Relaxed structures: Ti3Al5

Biaxial strain was applied to Ti3Al5 in the (001) plane. Positive strain is tensile. The atoms and the rest of the lattice relaxed, so that the only stress is the imposed one.

Ti3Al5 (Pmmm), -1.5% biaxial strain in the (001) plane, relaxed in r2SCAN (VASP):
{"group": "Pmmm", "cell": {"a": 3.843, "b": 3.96, "c": 8.152}, "sites": [["Al", "1a", 0, 0, 0], ["Al", "1c", 0, 0, 0.5], ["Al", "1h", 0.5, 0.5, 0.5], ["Al", "2s", 0.5, 0, 0.2427], ["Ti", "1f", 0.5, 0.5, 0], ["Ti", "2r", 0, 0.5, 0.2654]]}

Ti3Al5 (Pmmm), -1.5% biaxial strain in the (001) plane, relaxed in PBE (VASP):
{"group": "Pmmm", "cell": {"a": 3.859, "b": 3.975, "c": 8.202}, "sites": [["Al", "1a", 0, 0, 0], ["Al", "1c", 0, 0, 0.5], ["Al", "1h", 0.5, 0.5, 0.5], ["Al", "2s", 0.5, 0, 0.2419], ["Ti", "1f", 0.5, 0.5, 0], ["Ti", "2r", 0, 0.5, 0.2655]]}

Ti3Al5 (Pmmm), +1.5% biaxial strain in the (001) plane, relaxed in r2SCAN (VASP):
{"group": "Pmmm", "cell": {"a": 3.96, "b": 4.08, "c": 7.987}, "sites": [["Al", "1a", 0, 0, 0], ["Al", "1c", 0, 0, 0.5], ["Al", "1h", 0.5, 0.5, 0.5], ["Al", "2s", 0.5, 0, 0.2423], ["Ti", "1f", 0.5, 0.5, 0], ["Ti", "2r", 0, 0.5, 0.2645]]}

Ti3Al5 (Pmmm), +1.5% biaxial strain in the (001) plane, relaxed in PBE (VASP):
{"group": "Pmmm", "cell": {"a": 3.976, "b": 4.096, "c": 8.033}, "sites": [["Al", "1a", 0, 0, 0], ["Al", "1c", 0, 0, 0.5], ["Al", "1h", 0.5, 0.5, 0.5], ["Al", "2s", 0.5, 0, 0.2415], ["Ti", "1f", 0.5, 0.5, 0], ["Ti", "2r", 0, 0.5, 0.2646]]}

Ti3Al5 (Pmmm), +3% biaxial strain in the (001) plane, relaxed in r2SCAN (VASP):
{"group": "Pmmm", "cell": {"a": 4.018, "b": 4.141, "c": 7.899}, "sites": [["Al", "1a", 0, 0, 0], ["Al", "1c", 0, 0, 0.5], ["Al", "1h", 0.5, 0.5, 0.5], ["Al", "2s", 0.5, 0, 0.2422], ["Ti", "1f", 0.5, 0.5, 0], ["Ti", "2r", 0, 0.5, 0.2639]]}

Ti3Al5 (Pmmm), +3% biaxial strain in the (001) plane, relaxed in PBE (VASP):
{"group": "Pmmm", "cell": {"a": 4.035, "b": 4.156, "c": 7.941}, "sites": [["Al", "1a", 0, 0, 0], ["Al", "1c", 0, 0, 0.5], ["Al", "1h", 0.5, 0.5, 0.5], ["Al", "2s", 0.5, 0, 0.2413], ["Ti", "1f", 0.5, 0.5, 0], ["Ti", "2r", 0, 0.5, 0.2639]]}

Ti3Al5 (Pmmm), +3% biaxial strain in the (001) plane, other dimensions held, relaxed in r2SCAN (VASP):
{"group": "Pmmm", "cell": {"a": 4.018, "b": 4.141, "c": 8.071}, "sites": [["Al", "1a", 0, 0, 0], ["Al", "1c", 0, 0, 0.5], ["Al", "1h", 0.5, 0.5, 0.5], ["Al", "2s", 0.5, 0, 0.2413], ["Ti", "1f", 0.5, 0.5, 0], ["Ti", "2r", 0, 0.5, 0.2647]]}

Ti3Al5 (Pmmm), +3% biaxial strain in the (001) plane, other dimensions held, relaxed in PBE (VASP):
{"group": "Pmmm", "cell": {"a": 4.035, "b": 4.156, "c": 8.119}, "sites": [["Al", "1a", 0, 0, 0], ["Al", "1c", 0, 0, 0.5], ["Al", "1h", 0.5, 0.5, 0.5], ["Al", "2s", 0.5, 0, 0.2404], ["Ti", "1f", 0.5, 0.5, 0], ["Ti", "2r", 0, 0.5, 0.2648]]}
